Relaxed structures: RbNaTlBi

The outermost plane of Na on both faces of a (11-20) film of RbNaTlBi was replaced by Li, K or In. The film has 16 atoms in its cell. They relaxed, at the in-plane lattice that an earlier step gave it.

A (11-20) film of RbNaTlBi, about 11 Å thick (on the ordered crystal's own axes), relaxed in PBEsol (GPAW):
16
Lattice="8.7377 -0.0138 0 -2.3451 6.5548 0 0 0 20.9337" pbc="T T F"
Na 7.403 3.623 6.261
Rb 3.051 3.062 6.361
Tl 5.949 0.282 6.68
Bi 0.663 5.893 6.746
Bi 5.958 2.742 8.83
Rb 0.007 0.105 9.109
Tl 0.538 3.845 9.16
Na 3.869 0.525 9.414
Na 7.065 3.795 11.52
Tl 6.08 0.561 11.774
Rb 3.203 3.376 11.825
Bi 0.416 6.026 12.104
Bi 6.204 2.609 14.188
Tl 0.407 3.566 14.254
Rb 6.247 6.333 14.573
Na 4.207 0.352 14.672

A (11-20) film of RbNaTlBi, about 11 Å thick (on the ordered crystal's own axes), with Li for the outermost Na, relaxed in PBEsol (GPAW):
16
Lattice="8.7377 -0.0138 0 -2.3451 6.5548 0 0 0 21.4015" pbc="T T F"
Rb 3.013 2.93 6.44
Li 7.12 4.33 6.881
Tl 6.095 0.093 7.02
Bi 0.679 5.847 6.991
Bi 5.987 2.738 8.843
Tl 0.459 3.688 9.135
Rb 0.05 0.13 9.682
Na 4.035 0.32 9.726
Rb 3.246 3.401 11.719
Na 7.231 3.59 11.675
Tl 6 0.404 12.266
Bi 0.446 6.022 12.559
Bi 6.22 2.563 14.411
Tl 0.554 3.377 14.382
Li 3.923 1.06 14.52
Rb 6.21 6.201 14.961

A (11-20) film of RbNaTlBi, about 11 Å thick (on the ordered crystal's own axes), with K for the outermost Na, relaxed in PBEsol (GPAW):
16
Lattice="8.7377 -0.0138 0 -2.3451 6.5548 0 0 0 21.4015" pbc="T T F"
K 6.689 4.571 5.98
Rb 2.973 2.852 6.638
Tl 6.165 0.159 6.976
Bi 0.864 5.833 6.954
Bi 6.054 2.698 8.862
Tl 0.438 3.671 9.095
Rb 0.104 0.065 9.678
Na 4.151 0.227 9.72
Rb 3.3 3.336 11.723
Na 7.347 3.498 11.681
Tl 5.979 0.387 12.307
Bi 0.513 5.982 12.54
Bi 6.405 2.549 14.448
Tl 0.624 3.443 14.426
Rb 6.169 6.122 14.763
K 3.493 1.3 15.421

A (11-20) film of RbNaTlBi, about 11 Å thick (on the ordered crystal's own axes), with In for the outermost Na, relaxed in PBEsol (GPAW):
16
Lattice="8.7377 -0.0138 0 -2.3451 6.5548 0 0 0 21.4015" pbc="T T F"
Rb 2.995 3.137 6.387
In 7.114 3.681 6.459
Tl 6.14 0.787 6.651
Bi 0.347 5.784 6.83
Bi 6.088 2.735 9.255
Tl 0.477 3.759 9.271
Na 4.233 0.187 9.381
Rb 0.043 0.007 9.543
Rb 3.24 3.278 11.859
Na 7.429 3.457 12.021
Tl 6.018 0.475 12.131
Bi 0.547 6.019 12.146
Bi 5.889 2.499 14.571
Tl 0.599 4.071 14.751
In 3.918 0.41 14.943
Rb 6.191 6.407 15.014
